Relaxed structures: TaNbO5

One point defect at a time was put into TaNbO5: O vacancy (next to 2 Nb); Ta vacancy; Li interstitial. The perfect cell has 28 atoms. Its lattice was held, and the atoms relaxed.

A neutral O vacancy (next to 2 Nb) in TaNbO5 (Pm), 28-atom cell, spin-polarized, relaxed in PBEsol (VASP):
27
Lattice="0 -7.7092 0 1.9953 -3.8546 6.5027 -7.6815 3.8546 0.0313" pbc="T T T"
O -0.953 -3.768 0.827
O -0.953 -0.086 0.827
O -4.81 -3.884 0.878
O -4.81 0.03 0.878
O -2.798 -5.782 1.199
O -6.788 -1.927 1.218
Ta -6.71 -3.853 1.4
Ta -2.881 -3.853 1.358
O -2.917 -1.927 1.384
Ta -6.71 -0.002 1.4
Ta -2.881 -0.002 1.358
O -6.726 1.927 1.608
O -2.856 -7.641 3.253
O 1.005 -7.481 3.302
O 1.005 -4.083 3.302
O -2.856 -3.923 3.253
O 1.072 -9.637 5.086
O -2.668 -1.927 5.148
Nb 1.034 -7.806 5.159
Nb -2.817 -7.707 5.155
O -2.978 -5.782 5.249
Nb -2.817 -3.857 5.155
Nb 1.034 -3.758 5.159
O -0.854 -7.548 5.636
O -0.854 -4.016 5.636
O -4.771 -3.65 5.698
O -4.771 -0.205 5.698

A neutral Ta vacancy in TaNbO5 (Pm), 28-atom cell, spin-polarized, relaxed in PBEsol (VASP):
27
Lattice="0 -7.7092 0 1.9953 -3.8546 6.5027 -7.6815 3.8546 0.0313" pbc="T T T"
O -4.813 -3.855 0.744
O -1.001 0 0.732
O -0.976 -3.855 0.966
O -4.829 0 0.986
O -3.013 -5.785 1.34
Ta -2.949 -3.855 1.31
O -3.013 -1.924 1.34
Ta -2.777 0 1.378
O -6.332 -1.901 1.47
Ta -6.784 0 1.471
O -6.332 1.901 1.47
O -2.532 -7.709 3.271
O -6.556 -3.855 3.277
O -2.887 -3.855 3.269
O 0.678 -3.855 3.307
Nb 1.057 -7.709 5.012
Nb -2.842 -3.855 5.128
O -4.744 0 5.11
O 0.936 -9.644 5.168
Nb -2.829 -7.709 5.165
O 0.936 -5.775 5.168
O -2.878 -5.78 5.319
Nb 1.085 -3.855 5.281
O -2.878 -1.929 5.319
O -0.848 -7.709 5.677
O -1.011 -3.855 5.699
O -4.748 -3.855 5.762

A neutral Li interstitial in TaNbO5 (Pm), 28-atom cell, relaxed in PBEsol (VASP):
29
Lattice="0 -7.7092 0 1.9953 -3.8546 6.5027 -7.6815 3.8546 0.0313" pbc="T T T"
O -4.84 -3.871 0.851
O -1 -3.843 0.89
O -4.84 0.016 0.851
O -1 -0.011 0.89
Ta -2.907 -3.881 1.314
Ta -2.907 0.027 1.314
O -6.758 1.927 1.349
O -2.919 -5.782 1.355
Ta -6.753 -3.858 1.368
O -6.735 -1.927 1.356
O -2.99 -1.927 1.406
Ta -6.753 0.003 1.368
O 0.992 -7.708 3.252
O 0.992 -3.856 3.252
O -3 -3.826 3.255
Li -3.405 -1.927 3.273
O -3 -0.029 3.255
Nb 0.994 -7.712 5.134
Nb 0.994 -3.852 5.134
O -2.876 -1.927 5.114
O 0.977 -9.637 5.202
Nb -2.862 -7.682 5.183
O -2.822 -5.782 5.17
O 1.001 -5.782 5.192
Nb -2.862 -3.882 5.183
O -4.773 -7.697 5.704
O -0.932 -7.71 5.69
O -4.773 -3.867 5.704
O -0.932 -3.853 5.69
